Relaxed structures: Ti

Biaxial strain was applied to pure Ti in the (11-20) plane. Positive strain is tensile. The atoms and the rest of the lattice relaxed, so that the only stress is the imposed one.

Ti (P6/mmm), relaxed in LDA:
{"group": "P6/mmm", "cell": {"a": 4.451, "c": 2.77}, "sites": [["Ti", "1a", 0, 0, 0], ["Ti", "2d", "1/3", "2/3", 0.5]]}

Ti (P6/mmm), -1.6% biaxial strain in the (11-20) plane, relaxed in LDA:
{"group": "Cmmm", "cell": {"a": 4.513, "b": 7.586, "c": 2.726}, "sites": [["Ti", "2a", 0, 0, 0], ["Ti", "4j", 0, 0.3345, 0.5]]}

Ti (P6/mmm), -0.8% biaxial strain in the (11-20) plane, relaxed in LDA:
{"group": "Cmmm", "cell": {"a": 4.481, "b": 7.648, "c": 2.748}, "sites": [["Ti", "2a", 0, 0, 0], ["Ti", "4j", 0, 0.3339, 0.5]]}

Ti (P6/mmm), +0.8% biaxial strain in the (11-20) plane, relaxed in LDA:
{"group": "Cmmm", "cell": {"a": 4.423, "b": 7.771, "c": 2.793}, "sites": [["Ti", "2a", 0, 0, 0], ["Ti", "4j", 0, 0.3329, 0.5]]}

Ti (P6/mmm), +1.6% biaxial strain in the (11-20) plane, relaxed in LDA:
{"group": "Cmmm", "cell": {"a": 4.396, "b": 7.833, "c": 2.815}, "sites": [["Ti", "2a", 0, 0, 0], ["Ti", "4j", 0, 0.3327, 0.5]]}

Ti (P6/mmm), +1.6% biaxial strain in the (11-20) plane, other dimensions held, relaxed in LDA:
{"group": "Cmmm", "cell": {"a": 4.451, "b": 7.833, "c": 2.815}, "sites": [["Ti", "2a", 0, 0, 0], ["Ti", "4j", 0, 0.3329, 0.5]]}
